Relaxed structures: Ca2ScPt4Si3

One point defect at a time was put into Ca2ScPt4Si3: Si vacancy (8-fold site); Si vacancy (5-fold site); Si-on-Pt antisite (site 2 of 3). The perfect cell has 30 atoms. Its lattice was held, and the atoms relaxed.

Ca2ScPt4Si3 (C222), relaxed in PBEsol:
{"group": "C222", "cell": {"a": 5.833, "b": 5.873, "c": 10.514}, "sites": [["Ca", "4k", 0.25, 0.25, 0.2617], ["Pt", "2c", 0, 0.5, 0.5], ["Pt", "2d", 0, 0, 0.5], ["Pt", "4k", 0.25, 0.25, 0.8498], ["Sc", "2a", 0, 0, 0], ["Si", "2b", 0, 0.5, 0], ["Si", "4k", 0.25, 0.25, 0.626]]}

A neutral Si vacancy (8-fold site) in Ca2ScPt4Si3 (C222), 30-atom cell, relaxed in PBEsol:
{"group": "C222", "cell": {"a": 5.873, "b": 17.5, "c": 10.514}, "sites": [["Ca", "4k", 0.25, 0.25, 0.7381], ["Ca", "8l", 0.2419, 0.0817, 0.2669], ["Pt", "2c", 0, 0.5, 0.5], ["Pt", "2d", 0, 0, 0.5], ["Pt", "4h", 0, 0.1736, 0.5], ["Pt", "4h", 0, 0.3365, 0.5], ["Pt", "4k", 0.25, 0.25, 0.1427], ["Pt", "8l", 0.2144, 0.4078, 0.8419], ["Sc", "2b", 0, 0.5, 0], ["Sc", "4g", 0, 0.1581, 0], ["Si", "4g", 0, 0.3318, 0], ["Si", "4k", 0.25, 0.25, 0.3704], ["Si", "8l", 0.2413, 0.0841, 0.6196]]}

A neutral Si vacancy (5-fold site) in Ca2ScPt4Si3 (C222), 30-atom cell, relaxed in PBEsol:
29
Lattice="4.1525 -4.1525 0 -4.1111 -8.2636 0 0 0 -10.5144" pbc="T T T"
Sc 0.029 -8.272 -10.504
Si -2.013 -6.207 -10.509
Si 2.041 -2.07 -10.509
Sc -0.001 -0.005 -10.504
Pt -2.042 -8.27 -8.901
Pt -2.05 -4.139 -8.929
Pt 2.078 -4.139 -8.929
Ca 0.035 -10.347 -7.744
Ca 0.012 -6.213 -7.719
Ca 0.015 -2.064 -7.719
Si 2.08 -8.296 -6.57
Si 2.1 -4.134 -6.57
Si -2.042 -8.27 -6.546
Pt 0.048 -12.38 -5.255
Pt -2.012 -10.337 -5.257
Pt 0.021 -8.314 -5.255
Pt -2.072 -6.204 -5.257
Pt 2.09 -6.215 -5.261
Pt 0.014 -4.139 -5.274
Si 0.007 -6.228 -3.974
Si 0.021 -2.049 -3.974
Ca -2.042 -8.27 -2.786
Ca 2.054 -8.34 -2.786
Ca 2.126 -4.089 -2.786
Pt 0.015 -6.228 -1.62
Pt 0.013 -2.05 -1.62
Pt 0.035 -10.347 -1.489
Si 2.09 -6.215 -0.031
Sc 0.014 -4.139 -0.024

A neutral Si-on-Pt antisite (site 2 of 3) in Ca2ScPt4Si3 (C222), 30-atom cell, relaxed in PBEsol:
{"group": "C222", "cell": {"a": 5.873, "b": 17.5, "c": 10.514}, "sites": [["Ca", "4k", 0.25, 0.25, 0.2637], ["Ca", "8l", 0.2487, 0.0823, 0.7382], ["Pt", "2c", 0, 0.5, 0.5], ["Pt", "4h", 0, 0.166, 0.5], ["Pt", "4h", 0, 0.3354, 0.5], ["Pt", "4k", 0.25, 0.25, 0.8474], ["Pt", "8l", 0.2497, 0.0836, 0.1471], ["Sc", "2a", 0, 0, 0], ["Sc", "4g", 0, 0.3312, 0], ["Si", "2b", 0, 0.5, 0], ["Si", "2d", 0, 0, 0.5], ["Si", "4g", 0, 0.1669, 0], ["Si", "4k", 0.25, 0.25, 0.623], ["Si", "8l", 0.2481, 0.4167, 0.3709]]}
